Relaxed structures: KGdSn2O6

In KGdSn2O6, every Gd atom was replaced by Sc or La. Each began in the structure of KGdSn2O6, and the atoms and the lattice relaxed within its symmetry.

KScSn2O6 (P4/mmm), held on the lattice of KGdSn2O6, relaxed in PBEsol (VASP):
{"group": "P4/mmm", "cell": {"a": 4.019, "c": 8.121}, "sites": [["K", "1b", 0, 0, 0.5], ["O", "1c", 0.5, 0.5, 0], ["O", "1d", 0.5, 0.5, 0.5], ["O", "4i", 0, 0.5, 0.2008], ["Sc", "1a", 0, 0, 0], ["Sn", "2h", 0.5, 0.5, 0.2477]]}
